Relaxed structures: Mn3Pt12Cu

In Mn3Pt12Cu, every Mn atom was replaced by Ti, Fe or Re. Each began in the structure of Mn3Pt12Cu, and the atoms and the lattice relaxed within its symmetry.

Mn3Pt12Cu (P4/mmm), spin-polarized, relaxed in PBEsol:
{"group": "P4/mmm", "cell": {"a": 3.864, "c": 15.459}, "sites": [["Cu", "1b", 0, 0, 0.5], ["Mn", "1a", 0, 0, 0], ["Mn", "2g", 0, 0, 0.2522], ["Pt", "1c", 0.5, 0.5, 0], ["Pt", "1d", 0.5, 0.5, 0.5], ["Pt", "2h", 0.5, 0.5, 0.2507], ["Pt", "4i", 0, 0.5, 0.1256], ["Pt", "4i", 0, 0.5, 0.3758]]}

Mn3Pt12Cu (P4/mmm), spin-polarized, relaxed in r2SCAN+rVV10:
{"group": "P4/mmm", "cell": {"a": 3.88, "c": 15.537}, "sites": [["Cu", "1b", 0, 0, 0.5], ["Mn", "1a", 0, 0, 0], ["Mn", "2g", 0, 0, 0.2518], ["Pt", "1c", 0.5, 0.5, 0], ["Pt", "1d", 0.5, 0.5, 0.5], ["Pt", "2h", 0.5, 0.5, 0.2512], ["Pt", "4i", 0, 0.5, 0.1257], ["Pt", "4i", 0, 0.5, 0.3767]]}

Mn3Pt12Cu (P4/mmm), spin-polarized, relaxed in HSE06:
{"group": "P4/mmm", "cell": {"a": 3.901, "c": 15.635}, "sites": [["Cu", "1b", 0, 0, 0.5], ["Mn", "1a", 0, 0, 0], ["Mn", "2g", 0, 0, 0.2521], ["Pt", "1c", 0.5, 0.5, 0], ["Pt", "1d", 0.5, 0.5, 0.5], ["Pt", "2h", 0.5, 0.5, 0.2519], ["Pt", "4i", 0, 0.5, 0.1261], ["Pt", "4i", 0, 0.5, 0.3776]]}

Ti3Pt12Cu (P4/mmm), relaxed in PBEsol:
{"group": "P4/mmm", "cell": {"a": 3.888, "c": 15.496}, "sites": [["Cu", "1b", 0, 0, 0.5], ["Pt", "1c", 0.5, 0.5, 0], ["Pt", "1d", 0.5, 0.5, 0.5], ["Pt", "2h", 0.5, 0.5, 0.2499], ["Pt", "4i", 0, 0.5, 0.125], ["Pt", "4i", 0, 0.5, 0.3746], ["Ti", "1a", 0, 0, 0], ["Ti", "2g", 0, 0, 0.2573]]}

Ti3Pt12Cu (P4/mmm), relaxed in r2SCAN+rVV10:
{"group": "P4/mmm", "cell": {"a": 3.897, "c": 15.518}, "sites": [["Cu", "1b", 0, 0, 0.5], ["Pt", "1c", 0.5, 0.5, 0], ["Pt", "1d", 0.5, 0.5, 0.5], ["Pt", "2h", 0.5, 0.5, 0.2499], ["Pt", "4i", 0, 0.5, 0.125], ["Pt", "4i", 0, 0.5, 0.3748], ["Ti", "1a", 0, 0, 0], ["Ti", "2g", 0, 0, 0.2576]]}

Ti3Pt12Cu (P4/mmm), relaxed in HSE06:
{"group": "P4/mmm", "cell": {"a": 3.904, "c": 15.507}, "sites": [["Cu", "1b", 0, 0, 0.5], ["Pt", "1c", 0.5, 0.5, 0], ["Pt", "1d", 0.5, 0.5, 0.5], ["Pt", "2h", 0.5, 0.5, 0.2494], ["Pt", "4i", 0, 0.5, 0.1247], ["Pt", "4i", 0, 0.5, 0.374], ["Ti", "1a", 0, 0, 0], ["Ti", "2g", 0, 0, 0.2583]]}

Fe3Pt12Cu (P4/mmm), spin-polarized, not the ground state, relaxed in PBEsol:
{"group": "P4/mmm", "cell": {"a": 3.857, "c": 15.376}, "sites": [["Cu", "1b", 0, 0, 0.5], ["Fe", "1a", 0, 0, 0], ["Fe", "2g", 0, 0, 0.254], ["Pt", "1c", 0.5, 0.5, 0], ["Pt", "1d", 0.5, 0.5, 0.5], ["Pt", "2h", 0.5, 0.5, 0.2498], ["Pt", "4i", 0, 0.5, 0.1252], ["Pt", "4i", 0, 0.5, 0.3745]]}

Fe3Pt12Cu (P4/mmm), spin-polarized, not the ground state, relaxed in r2SCAN+rVV10:
{"group": "P4/mmm", "cell": {"a": 3.874, "c": 15.405}, "sites": [["Cu", "1b", 0, 0, 0.5], ["Fe", "1a", 0, 0, 0], ["Fe", "2g", 0, 0, 0.2543], ["Pt", "1c", 0.5, 0.5, 0], ["Pt", "1d", 0.5, 0.5, 0.5], ["Pt", "2h", 0.5, 0.5, 0.2501], ["Pt", "4i", 0, 0.5, 0.1254], ["Pt", "4i", 0, 0.5, 0.3749]]}

Fe3Pt12Cu (P4/mmm), spin-polarized, not the ground state, relaxed in HSE06:
{"group": "P4/mmm", "cell": {"a": 3.892, "c": 15.47}, "sites": [["Cu", "1b", 0, 0, 0.5], ["Fe", "1a", 0, 0, 0], ["Fe", "2g", 0, 0, 0.2549], ["Pt", "1c", 0.5, 0.5, 0], ["Pt", "1d", 0.5, 0.5, 0.5], ["Pt", "2h", 0.5, 0.5, 0.2496], ["Pt", "4i", 0, 0.5, 0.125], ["Pt", "4i", 0, 0.5, 0.3742]]}

Re3Pt12Cu (P4/mmm), relaxed in PBEsol:
{"group": "P4/mmm", "cell": {"a": 3.887, "c": 15.555}, "sites": [["Cu", "1b", 0, 0, 0.5], ["Pt", "1c", 0.5, 0.5, 0], ["Pt", "1d", 0.5, 0.5, 0.5], ["Pt", "2h", 0.5, 0.5, 0.2511], ["Pt", "4i", 0, 0.5, 0.1259], ["Pt", "4i", 0, 0.5, 0.3755], ["Re", "1a", 0, 0, 0], ["Re", "2g", 0, 0, 0.2557]]}

Re3Pt12Cu (P4/mmm), relaxed in r2SCAN+rVV10:
{"group": "P4/mmm", "cell": {"a": 3.89, "c": 15.592}, "sites": [["Cu", "1b", 0, 0, 0.5], ["Pt", "1c", 0.5, 0.5, 0], ["Pt", "1d", 0.5, 0.5, 0.5], ["Pt", "2h", 0.5, 0.5, 0.2511], ["Pt", "4i", 0, 0.5, 0.1257], ["Pt", "4i", 0, 0.5, 0.3755], ["Re", "1a", 0, 0, 0], ["Re", "2g", 0, 0, 0.256]]}

Re3Pt12Cu (P4/mmm), relaxed in HSE06:
{"group": "P4/mmm", "cell": {"a": 3.879, "c": 15.713}, "sites": [["Cu", "1b", 0, 0, 0.5], ["Pt", "1c", 0.5, 0.5, 0], ["Pt", "1d", 0.5, 0.5, 0.5], ["Pt", "2h", 0.5, 0.5, 0.2509], ["Pt", "4i", 0, 0.5, 0.1249], ["Pt", "4i", 0, 0.5, 0.3741], ["Re", "1a", 0, 0, 0], ["Re", "2g", 0, 0, 0.2571]]}

Ti3Pt12Cu (P4/mmm), held on the lattice of Mn3Pt12Cu, relaxed in r2SCAN:
{"group": "P4/mmm", "cell": {"a": 3.896, "c": 15.6}, "sites": [["Cu", "1b", 0, 0, 0.5], ["Pt", "1c", 0.5, 0.5, 0], ["Pt", "1d", 0.5, 0.5, 0.5], ["Pt", "2h", 0.5, 0.5, 0.2497], ["Pt", "4i", 0, 0.5, 0.1249], ["Pt", "4i", 0, 0.5, 0.3746], ["Ti", "1a", 0, 0, 0], ["Ti", "2g", 0, 0, 0.2576]]}

Ti3Pt12Cu (P4/mmm), held on the lattice of Mn3Pt12Cu, relaxed in PBEsol:
{"group": "P4/mmm", "cell": {"a": 3.864, "c": 15.459}, "sites": [["Cu", "1b", 0, 0, 0.5], ["Pt", "1c", 0.5, 0.5, 0], ["Pt", "1d", 0.5, 0.5, 0.5], ["Pt", "2h", 0.5, 0.5, 0.25], ["Pt", "4i", 0, 0.5, 0.1251], ["Pt", "4i", 0, 0.5, 0.3748], ["Ti", "1a", 0, 0, 0], ["Ti", "2g", 0, 0, 0.2571]]}

Ti3Pt12Cu (P4/mmm), held on the lattice of Mn3Pt12Cu, relaxed in r2SCAN+rVV10:
{"group": "P4/mmm", "cell": {"a": 3.88, "c": 15.536}, "sites": [["Cu", "1b", 0, 0, 0.5], ["Pt", "1c", 0.5, 0.5, 0], ["Pt", "1d", 0.5, 0.5, 0.5], ["Pt", "2h", 0.5, 0.5, 0.2499], ["Pt", "4i", 0, 0.5, 0.1251], ["Pt", "4i", 0, 0.5, 0.3748], ["Ti", "1a", 0, 0, 0], ["Ti", "2g", 0, 0, 0.2575]]}

Ti3Pt12Cu (P4/mmm), held on the lattice of Mn3Pt12Cu, relaxed in HSE06:
{"group": "P4/mmm", "cell": {"a": 3.901, "c": 15.633}, "sites": [["Cu", "1b", 0, 0, 0.5], ["Pt", "1c", 0.5, 0.5, 0], ["Pt", "1d", 0.5, 0.5, 0.5], ["Pt", "2h", 0.5, 0.5, 0.2491], ["Pt", "4i", 0, 0.5, 0.1246], ["Pt", "4i", 0, 0.5, 0.3738], ["Ti", "1a", 0, 0, 0], ["Ti", "2g", 0, 0, 0.2583]]}
